Crystal record: PdNi (Imma)

This crystal was modelled from PdNi (C2/m; itself made from Ni by substitution) by relaxing it anew from the CuPt type structure, then rearranging the Ni and Pd atoms into a pattern of space group Imma.

We optimised the atoms and lattice with plane-wave PBEsol in VASP, keeping the symmetry. For comparison we relaxed it with the machine-learned potential SevenNet-l3i5.

Computing times, on virtual CPUs of a shared Intel Xeon (Granite Rapids) server
Method | k-points | One run
PBEsol (VASP) | 9×9×9 | 3 min on 6 CPUs
SevenNet-l3i5 | n/a | under 1 s on 1 CPU
One run is the wall time to compute the 8-atom cell from scratch, at fixed geometry with those k-points, plus any analysis of its bands, orbitals and charges, which differs between methods.

The density of states is a broadened average over interpolated bands, and can be 20% or more from the value at the Fermi level itself. Bulk PdNi (Imma order) was computed with parallel spins. At its relaxed geometry under PBEsol, one antiparallel start ends about 50 meV per magnetic atom higher, and no other order was tried.

{"space_group": "Imma (No. 74)", "abc_angstrom": [5.24, 7.472, 5.177], "angles": [90, 90, 90], "sites": [["Ni", "4d", 0.25, 0.25, 0.75], ["Ni", "4a", 0, 0, 0], ["Pd", "4b", 0, 0, 0.5], ["Pd", "4c", 0.25, 0.25, 0.25]]}

Formation energy (eV/atom): PBEsol gives 0.061, SevenNet-l3i5 gives 0.046
Spin moment per atom (μB): PBEsol gives 0.55
Volume per atom (Å³): PBEsol gives 12.67, SevenNet-l3i5 gives 13.41
Bulk modulus (GPa): SevenNet-l3i5 gives 168
Density of states within 0.4 eV of E_F (states/eV per atom): PBEsol gives 1.48

It has no band gap in PBEsol, and the states at the Fermi level are mainly Ni d and Pd d.

A sample of this composition has been made, with a cell that fits Fm-3m (quoted by Loria et al., 2018).

At 0 K, SevenNet-l3i5 finds no imaginary vibration in a supercell of 64 atoms. In PBEsol another ordering, of space group P4/mmm, lies 24 meV/atom lower.